Relaxed structures: MoC

Films of MoC with (110) faces were cut to different thicknesses. Each has the bulk's composition, and bare surfaces. The in-plane lattice was held at the bulk's, and all atoms relaxed.

MoC (F-43m), relaxed in PBEsol (VASP):
{"group": "F-43m", "cell": {"a": 4.647}, "sites": [["C", "4a", 0, 0, 0], ["Mo", "4c", 0.25, 0.25, 0.25]]}

The (110) surface of MoC (F-43m), 6.6 Å film, relaxed in PBEsol (VASP):
8
Lattice="4.6471 0 0 0 3.286 0 0 0 17.929" pbc="T T F"
C 2.301 1.643 6.386
Mo 3.125 0 6.907
C 0.242 0 7.774
Mo 1.302 1.643 8.32
Mo 3.626 0 9.609
C 2.566 1.643 10.155
Mo 0.801 1.643 11.022
C 4.625 0 11.543

The (110) surface of MoC (F-43m), 8.2 Å film, relaxed in PBEsol (VASP):
10
Lattice="4.6471 0 0 0 3.286 0 0 0 19.572" pbc="T T F"
C 2.325 1.643 6.315
Mo 3.17 0 6.828
C 0.085 0 8.047
Mo 1.302 1.643 8.137
Mo 3.585 0 9.786
C 2.401 1.643 9.786
Mo 1.302 1.643 11.435
C 0.085 0 11.525
Mo 3.17 0 12.744
C 2.325 1.643 13.257

The (110) surface of MoC (F-43m), 9.9 Å film, relaxed in PBEsol (VASP):
12
Lattice="4.6471 0 0 0 3.286 0 0 0 21.2149" pbc="T T F"
C 2.306 1.643 6.345
Mo 3.163 0 6.847
C 0.136 0 7.986
Mo 1.367 1.643 8.224
Mo 3.436 0 9.626
C 2.372 1.643 10.022
C 0.049 0 11.193
Mo 1.112 1.643 11.589
Mo 3.69 0 12.991
C 2.459 1.643 13.229
Mo 0.839 1.643 14.368
C 4.63 0 14.87

The (110) surface of MoC (F-43m), 11.5 Å film, relaxed in PBEsol (VASP):
14
Lattice="4.6471 0 0 0 3.286 0 0 0 22.8579" pbc="T T F"
C 2.364 1.643 6.314
Mo 3.216 0 6.824
C 0.143 0 8.046
Mo 1.413 1.643 8.191
Mo 3.474 0 9.648
C 2.355 1.643 10.021
C 4.508 0 11.429
Mo 0.929 1.643 11.429
C 2.355 1.643 12.837
Mo 3.474 0 13.21
Mo 1.413 1.643 14.667
C 0.143 0 14.812
Mo 3.216 0 16.034
C 2.364 1.643 16.544
